Computed properties of SnSi5Ge6 (P3m1)

The starting structure is that of SiGe (F-43m), with 1/6 of the Si replaced by Sn in one ordered arrangement.

Method
The geometry is from PBE (VASP, 500 eV cutoff) under symmetry constraints. Single-point runs followed with the hybrid HSE06 (VASP) and MS2 (GPAW). Values from the machine-learned potential PET-OMat-S follow a separate relaxation.

Computing times, on virtual CPUs of a shared server
Method | k-points | One run
PBE (VASP) | 8×8×2 | not given
MS2 (GPAW) | 8×8×2 | 3.3 min on 4 CPUs
HSE06 (VASP) | 5×5×1 | not given
PET-OMat-S | n/a | under 1 s on 1 CPU
One run is the wall time to compute the 12-atom cell from scratch, at fixed geometry with those k-points, plus any analysis of its bands, orbitals and charges, which differs between methods.

Structure
Trigonal, P3m1 (No. 156), with a = 4.026 Å, c = 19.784 Å
Si 1a (0, 0, 0.0045), 1b (1/3, 2/3, 0.1667), 1c (2/3, 1/3, 0.3288), 1a (0, 0, 0.4910), 1c (2/3, 1/3, 0.8422)
Ge 1b (1/3, 2/3, 0.0441), 1c (2/3, 1/3, 0.2061), 1a (0, 0, 0.3683), 1b (1/3, 2/3, 0.5303), 1c (2/3, 1/3, 0.7207), 1a (0, 0, 0.8818)
Sn 1b (1/3, 2/3, 0.6655)

Si has 4 Ge at 2.40 to 2.45 Å; Sn has 4 Ge at 2.57 to 2.67 Å.

Properties
Property | Method and value
Band gap (eV) | PBE gives 0.00, HSE06 gives 0.33, MS2 gives 0.16
Formation energy (eV/atom) | PBE gives 0.061, PET-OMat-S gives 0.059
Volume per atom (Å³) | PBE gives 23.14, PET-OMat-S gives 23.14
Bulk modulus (GPa) | PET-OMat-S gives 66

It has no band gap in PBE.

Stability
At 0 K, PET-OMat-S finds no imaginary vibration in a supercell of 48 atoms. In PBE it is unstable against its elements.